Crystal record: NbWGe2Si2 (Amm2)

The starting structure is that of WSi2 (I4/mmm), with 1/2 of the Si replaced by Ge and 1/2 of the W replaced by Nb in one ordered arrangement.

GPAW relaxed the cell in PBE, with GPAW's PBE PAW data sets, plane waves to 500 eV, Gaussian smearing of 0.1 eV. A copy was also relaxed with the machine-learned potential MACE-MPA-0.

Computing times, on virtual CPUs of a shared server
Method | k-points | One run
PBE (GPAW) | 8×9×9 | 2.7 min on 2 CPUs
MACE-MPA-0 | n/a | under 1 s on 1 CPU
One run is the wall time to compute the 6-atom cell from scratch, at fixed geometry with those k-points, plus any analysis of its bands, orbitals and charges, which differs between methods.

The density of states is a broadened average over interpolated bands, and can be 20% or more from the value at the Fermi level itself.

Orthorhombic, Amm2 (No. 38), with a = 4.688 Å, b = 4.690 Å, c = 8.218 Å
Si 2a (0, 0, 0.336), 2b (1/2, 0, 0.164)
Ge 2a (0, 0, 0.664), 2b (1/2, 0, 0.835)
Nb 2b (1/2, 0, 0.497)
W 2a (0, 0, 0.004)

At 0 K, MACE-MPA-0 finds no imaginary vibration in a supercell of 48 atoms.

Method | Formation energy (eV/atom) | Volume per atom (Å³) | Bulk modulus (GPa) | Density of states at E_F (states/eV per atom)
PBE | −0.244 | 15.06 | n/a | 0.28
MACE-MPA-0 | −0.257 | 14.88 | 185 | n/a

It has no band gap in PBE, and the states at the Fermi level are mainly Nb d and W d.